Crystal record: Na3Li5CrO6 (P63cm)

The starting structure is that of Li8TiO6 (P63cm), with Ti replaced by Cr, and the Li on one of its sites replaced by Na.

VASP relaxed the atoms and the lattice in PBE+U, with PBE PAW potentials (Li_sv, O, Na_pv, Cr_pv), a 520 eV cutoff, Gaussian smearing of 0.05 eV, U = 3.7 eV on Cr d and 5×5×2 k-points along the computed cell's own vectors. r2SCAN was run once at that geometry, with no U, from the same starting spins. Its potential for Cr has the 3p shell in the core. The spins are collinear and spin–orbit coupling is left out, so no moment has an orbital part. An atom's moment is the part within a sphere round it, so the atoms' moments needn't add up to the cell's. In a test, such moments on V to Ni lay typically 0.2 to 0.4 μB from measured ordered moments. In a test, a search of spin orders like the one below ended with antiparallel spins for three in four known antiferromagnets, and with parallel ones for seven in eight ferromagnets.

Computing times, on virtual CPUs of a shared Intel Xeon server
Method | k-points | Work | Runs | Total CPU time
PBE+U (VASP) | 5×5×2 | 1 cell of 30 atoms, relaxed | 3 | 50 min
r2SCAN (VASP) | 5×5×2 | 1 cell of 30 atoms, fixed geometry | 1 | 50 min
A total includes any relaxation, mostly from another method's geometry, and further runs for band edges, spin states, other properties or references, whose cells and meshes can differ.

The PBE+U formation energy is against the pure elements, each relaxed by the same method but with no U on Cr. It includes the fitted corrections of Wang et al. (2021) that the Materials Project uses: −0.687 eV for each O and −1.999 eV for each Cr. In a test on known compounds, such values lay typically 0.05 eV per atom from measured enthalpies, and over 0.18 in one case of ten. It doesn't show whether the crystal is stable against other compounds.

Property | Method and value
Net spin moment of the 30-atom cell | PBE+U gives 4.00 μB, r2SCAN gives 4.00 μB
Formation energy | PBE+U gives −1.951 eV/atom
Volume | PBE+U gives 12.12 Å³ per atom

In PBE+U the state given has parallel spins, and a gap at the computed k-points. Its spins started with sizes of 4 μB on Cr. The crystal was first relaxed from a start with parallel spins, and one other pattern of signs was then tried at that geometry. The first state is the one given. The other had antiparallel spins that cancel, and lay within 1 meV per atom of Cr of it, above or below. So small a difference leaves the true order open. The relaxation kept the symmetry of the atoms and their starting spins. Any distortions of under 0.02 Å were then averaged out.

The crystal is hexagonal, P63cm (No. 185), with a = 5.763 Å, c = 12.640 Å. These and the sites are of the conventional cell, and the computed one has 30 atoms.

Element | Site | Position | Spin moment in PBE+U (μB) | Spin moment in r2SCAN (μB)
Li | 6c | 0, 0.3664, 0.2872 | 0.00 | 0.00
Li | 4b | 1/3, 2/3, 0.4065 | 0.00 | 0.00
O | 6c | 0, 0.3059, 0.4385 | −0.01 | 0.01
O | 4b | 1/3, 2/3, 0.2436 | 0.00 | 0.00
O | 2a | 0, 0, 0.1180 | 0.00 | 0.03
Na | 6c | 0, 0.6103, 0.1250 | 0.00 | 0.00
Cr | 2a | 0, 0, 0.4755 | 1.98 | 1.86